Crystal record: RhCo3 (P21/m)

The starting structure is that of Co (P6_3/mmc), with 1/4 of the Co replaced by Rh in one ordered arrangement.

LDA: plane-wave DFT (VASP), gave the structure
SevenNet-l3i5: machine-learned potential, relaxed for itself

Computing times, on virtual CPUs of a shared server
Method | k-points | One run
LDA (VASP) | 7×15×7 | 3.4 min on 8 CPUs
SevenNet-l3i5 | n/a | under 1 s on 1 CPU
One run is the wall time to compute the 8-atom cell from scratch, at fixed geometry with those k-points, plus any analysis of its bands, orbitals and charges, which differs between methods.

The density of states is a broadened average over interpolated bands, and can be 20% or more from the value at the Fermi level itself. The spins were started parallel, and another order may lie lower.

Property | LDA | SevenNet-l3i5
Formation energy (eV/atom) | 0.058 | −0.002
Spin moment per atom (μB) | 1.17 | n/a
Volume per atom (Å³) | 10.93 | 11.89
Bulk modulus (GPa) | n/a | 218
Density of states at E_F (states/eV per atom) | 1.33 | n/a

It has no band gap in LDA, and the states at the Fermi level are mainly Co d and Rh d.

At 0 K, SevenNet-l3i5 finds no imaginary vibration in a supercell of 32 atoms. In LDA it is unstable against its elements.

data_RhCo3
_symmetry_space_group_name_H-M 'P21/m'
_symmetry_Int_Tables_number 11
_cell_length_a 5.875
_cell_length_b 2.528
_cell_length_c 5.899
_cell_angle_alpha 90
_cell_angle_beta 93.73
_cell_angle_gamma 90
loop_
_atom_site_label
_atom_site_fract_x
_atom_site_fract_y
_atom_site_fract_z
Co1 0.6562 0.25 0.0892
Co2 0.1741 0.25 0.5852
Co3 0.5744 0.25 0.6607
Rh1 0.0911 0.25 0.1734